Tetragonal Eu2ZnGa6Pb4 from first principles

The starting structure is that of La2NiGa10 (I4/mmm), with La replaced by Eu, the Ga on one of its sites replaced by Pb, and Ni replaced by Zn.

Method
VASP relaxed the atoms and the lattice in PBE+U, with PBE PAW potentials (Zn, Ga_d, Eu, Pb_d), a 520 eV cutoff, Gaussian smearing of 0.1 eV, U = 6 eV on Eu f and 6×6×6 k-points along the computed cell's own vectors. The spins are collinear and spin–orbit coupling is left out, so no moment has an orbital part. An atom's moment is the part within a sphere round it, so the atoms' moments needn't add up to the cell's. In a test, a search of spin orders like the one below ended with antiparallel spins for three in four known antiferromagnets, and with parallel ones for seven in eight ferromagnets.

Computing times, on virtual CPUs of a shared Intel Xeon server
Method | k-points | Work | Runs | Total CPU time
PBE+U (VASP) | 6×6×6 | 1 cell of 13 atoms, relaxed | 8 | 47 h
A total includes any relaxation, mostly from another method's geometry, and further runs for band edges, spin states, other properties or references, whose cells and meshes can differ.

The PBE+U formation energy is against the pure elements, each relaxed by the same method, and has no fitted corrections. In a test on known compounds, such values lay typically 0.05 eV per atom from measured enthalpies, and over 0.18 in one case of ten. It doesn't show whether the crystal is stable against other compounds.

Structure
The crystal is tetragonal (I4/mmm). Its 13-atom cell in JSON:
{"lattice_angstrom": [[0.0, -4.735, 0.0], [-4.735, 0.0, 0.0], [2.3675, -2.3675, -15.1698]], "species": ["Zn", "Ga", "Ga", "Ga", "Ga", "Ga", "Ga", "Eu", "Eu", "Pb", "Pb", "Pb", "Pb"], "fractional": [[0.5, 0.5, 0.0], [0.75, 0.75, 0.5], [0.25, 0.25, 0.5], [0.8759, 0.1241, 0.2482], [0.1241, 0.8759, 0.7518], [0.7924, 0.2076, 0.4152], [0.2076, 0.7924, 0.5848], [0.6682, 0.3318, 0.6635], [0.3318, 0.6682, 0.3365], [0.5643, 0.9357, 0.8714], [0.0643, 0.4357, 0.8714], [0.4357, 0.0643, 0.1286], [0.9357, 0.5643, 0.1286]]}

Spin moments in μB, in the same order of atoms:
PBE+U: 0.00 −0.01 −0.01 −0.01 −0.01 −0.02 −0.02 6.75 6.75 0.00 0.00 0.00 0.00

Results
Property | Method and value
Net spin moment of the 13-atom cell | PBE+U gives 14.16 μB
Formation energy | PBE+U gives −0.218 eV/atom
Volume | PBE+U gives 26.16 Å³ per atom

In PBE+U the state given has parallel spins, and no gap or one of under 0.1 eV. Its spins started with sizes of 7 μB on Eu. The crystal was first relaxed from a start with parallel spins, and two other patterns of signs were then tried at that geometry. The first state is the one given. The nearest other had antiparallel spins that cancel, and lay within 1 meV per atom of Eu of it, above or below. So small a difference leaves the true order open. The relaxation kept the symmetry of the atoms and their starting spins. Any distortions of under 0.02 Å were then averaged out.